Computed properties of BaCa2Au2 (Cmc21)

The starting structure is a calculated one from the Alexandria database (agm005916533).

Method
Our DFT code relaxed the cell in r2SCAN, with our DFT code's soft PAW datasets, plane waves to 500 eV, Gaussian smearing of 0.1 eV. That geometry also served for the hybrid HSE06 (our DFT code). A copy was also relaxed with PBEsol (our DFT code).

Computing times, on virtual CPUs of a shared AMD EPYC server
Method | k-points | One run
r2SCAN (our DFT code) | 7×7×3 | 1.7 min on 1 CPU
r2SCAN (VASP) | 7×7×3 | not given
PBEsol (our DFT code) | 7×7×3 | 66 s on 1 CPU
mBEEF (VASP) | 7×7×3 | not given
r2SCAN+SOC (our DFT code) | 7×7×3 | 83 s on 4 CPUs
HSE06 (our DFT code) | 7×7×3 | 73 s on 8 CPUs
HSE03+SOC (our DFT code) | 7×7×3 | 4.8 min on 16 CPUs
One run is the wall time to compute the 10-atom cell from scratch, at fixed geometry with those k-points, plus any analysis of its bands, orbitals and charges, which differs between methods.

HSE06 tends to make a metal's bands too wide and its moments too large, so a GGA is often nearer to measurement. The density of states is a broadened average over interpolated bands, and can be 20% or more from the value at the Fermi level itself.

Properties
Property | Method and value
Formation energy (eV/atom) | r2SCAN gives −0.671, PBEsol gives −0.599
Volume per atom (Å³) | r2SCAN gives 31.72, PBEsol gives 30.23
Bulk modulus (GPa) | PBEsol gives 36
Density of states at E_F (states/eV per atom) | r2SCAN gives 0.68, HSE06 gives 0.59, PBEsol gives 0.74
Shear modulus (GPa) | PBEsol gives 11
Debye temperature from elasticity (K) | PBEsol gives 137

It has no band gap in r2SCAN. It has none in HSE06 or HSE03+SOC either. With 10×10×4 k-points in place of 7×7×3, r2SCAN gives a density of states at E_F of 0.59 states/eV per atom.

Stability
At 0 K, PBEsol finds no imaginary vibration at the zone centre.

Structure
The crystal is orthorhombic (Cmc21). Its primitive cell in fractional coordinates:
a, b, c = 7.728, 7.728, 9.749 Å; α, β, γ = 90°, 90°, 146.98°
Ca 0.8206 0.1794 0.37
Ca 0.1794 0.8206 0.87
Ca 0.6099 0.3901 0.1487
Ca 0.3901 0.6099 0.6487
Ba 0.8989 0.1011 0.9995
Ba 0.1011 0.8989 0.4995
Au 0.7511 0.2489 0.673
Au 0.2489 0.7511 0.173
Au 0.5441 0.4559 0.8486
Au 0.4559 0.5441 0.3486